Computed properties of Au2FeCoF12 (P-1)

Au2FeCoF12 was built from AuCoF6 (P-1) by replacing 50% of the Co by Fe in an ordered pattern.

Method
VASP relaxed the cell in r2SCAN+rVV10, with PBE PAW potentials (F, Fe, Co, Au), a 520 eV cutoff, Gaussian smearing of 0.1 eV. That geometry also served for G0W0@HSE06 (VASP). A copy was also relaxed with rev-vdW-DF2 (VASP).

Computing times, on virtual CPUs of a shared Intel Xeon server
Method | k-points | One run
r2SCAN+rVV10 (VASP) | 6×6×5 | not given
rev-vdW-DF2 (VASP) | 6×6×5 | not given
TASK (VASP) | 6×6×5 | not given
HSE06 (VASP) | 3×3×2 | not given
G0W0@HSE06 (VASP) | 2×2×1 | not given
evGW@r2SCAN (VASP) | 2×2×1 | not given
PBEsol+DMFT (w2dynamics) | 8×6×6 | 15 min on 16 CPUs
One run is the wall time to compute the 16-atom cell from scratch, at fixed geometry with those k-points, plus any analysis of its bands, orbitals and charges, which differs between methods. Semilocal runs correct the energies, forces and stresses of HSE06 (VASP) for a coarse k-mesh, and a single run's time leaves them out. DMFT's k-points and times are for primitive cells, which can have fewer atoms, and one run covers its bands and all the iterations of its loop.

The G0W0@HSE06 gap is rough, as its basis and k-mesh aren't fully converged. The spins were started parallel, and another order may lie lower.

Structure
data_Au2FeCoF12
_symmetry_space_group_name_H-M 'P-1'
_symmetry_Int_Tables_number 2
_cell_length_a 5.184
_cell_length_b 5.604
_cell_length_c 7.357
_cell_angle_alpha 78.05
_cell_angle_beta 84.92
_cell_angle_gamma 82.9
loop_
_atom_site_label
_atom_site_fract_x
_atom_site_fract_y
_atom_site_fract_z
F1 0.6513 0.1591 0.0795
F2 0.1474 0.6596 0.5789
F3 0.3577 0.4997 0.2552
F4 0.1416 0.0136 0.243
F5 0.11 0.2972 0.9062
F6 0.3989 0.2068 0.5831
Fe1 0 0 0
Co1 0.5 0.5 0.5
Au1 0.5 0.5 0
Au2 0 0 0.5

Properties
Method | Band gap (eV) | Formation energy (eV/atom) | Spin moment per atom (μB) | Volume per atom (Å³)
r2SCAN+rVV10 | 0.70 | −1.740 | 0.56 | 12.94
G0W0@HSE06 | 4.70 | n/a | n/a | n/a
rev-vdW-DF2 | 0.00 | −1.492 | 0.54 | 13.57

In r2SCAN+rVV10 the valence edge is mainly F p and Fe d; the conduction edge is mainly Au d, Co d and F p. evGW@r2SCAN tends to overestimate gaps. The self-consistent evGW@r2SCAN in the program VASP gives a band gap of 5.03 eV. The Bethe-Salpeter method G0W0+BSE in the program VASP has no result, as it failed a test of convergence. Dynamical mean-field theory (PBEsol+DMFT in w2dynamics; U = 8.1 eV and J = 0.88 eV on Co d; U = 7.2 eV and J = 0.82 eV on Fe d; a static U of 12 eV on F p) describes the paramagnet at 600 K. Such results depend on U and J, and a gap is typically 0.6 eV off. The paramagnet is an insulator, whose states are 16% Fe and Co d just below the gap and 3% just above. It has a gap of about 1.3 eV and unscreened d moments of up to 4.8 μB.